Orthorhombic TiV from first principles

This crystal was built from TiTa (Pmmn; itself made from Ti by substitution) by replacing Ta by V.

How was it computed?
Structure relaxed by PBEsol in the program VASP. Also run on that structure: r2SCAN (VASP). Relaxed separately: the machine-learned potential PET-MAD-S 1.6.

Computing times, on virtual CPUs of a shared server
Method | k-points | Work | Runs | Total CPU time
PBEsol (VASP) | 15×9×8 | 6 cells of 4 atoms, relaxed, some with phonons | 68 | 4.3 h
r2SCAN (VASP) | 15×9×8 | 2 cells of 4 atoms, fixed geometry | 5 | 12 min
PET-MAD-S 1.6 | n/a | 6 cells of 4 atoms, relaxed, some with phonons and elastic constants | 67 | 0.4 min
This crystal was computed as one of a series. A total includes any relaxation, mostly from another method's geometry, and further runs for band edges, spin states, other properties or references, whose cells and meshes can differ.

A machine-learned potential finds that this structure, once disturbed, distorts and gains at least 83 meV per atom. The Fermi velocity is from interpolated bands, which at times puts it 10 to 20% too low. The density of states is a broadened average over interpolated bands, and can be 20% or more from the value at the Fermi level itself.

What does the calculation predict?
Property | PBEsol | PET-MAD-S 1.6 | r2SCAN
Formation energy (eV/atom) | 0.153 | 0.139 | n/a
Volume per atom (Å³) | 14.71 | 15.11 | n/a
Bulk modulus (GPa) | n/a | 115 | n/a
Density of states at E_F (states/eV per atom) | 1.37 | n/a | 1.20
Highest phonon at Γ (cm⁻¹) | 267 | 250 | n/a
Mean Fermi velocity (10⁵ m/s) | 2.5 | n/a | 2.7

It has no band gap in PBEsol, and the states at the Fermi level are mainly V d and Ti d. With 20×12×10 k-points in place of 15×9×8, PBEsol gives a mean Fermi velocity of 2.8 × 10⁵ m/s.

What has been measured?
A sample of this composition has been made, with a cell that fits Im-3m (Stern et al., 1981).

What is known of its stability?
At 0 K, PBEsol finds it unstable, with imaginary vibration at the zone centre (down to 67i cm⁻¹). In PBEsol it is unstable against its elements.

Where are the atoms?
Orthorhombic, Pmmn (No. 59, origin choice 1), with a = 2.572 Å, b = 4.502 Å, c = 5.081 Å
Ti 2a (0, 0, 0.122)
V 2b (0, 1/2, 0.382)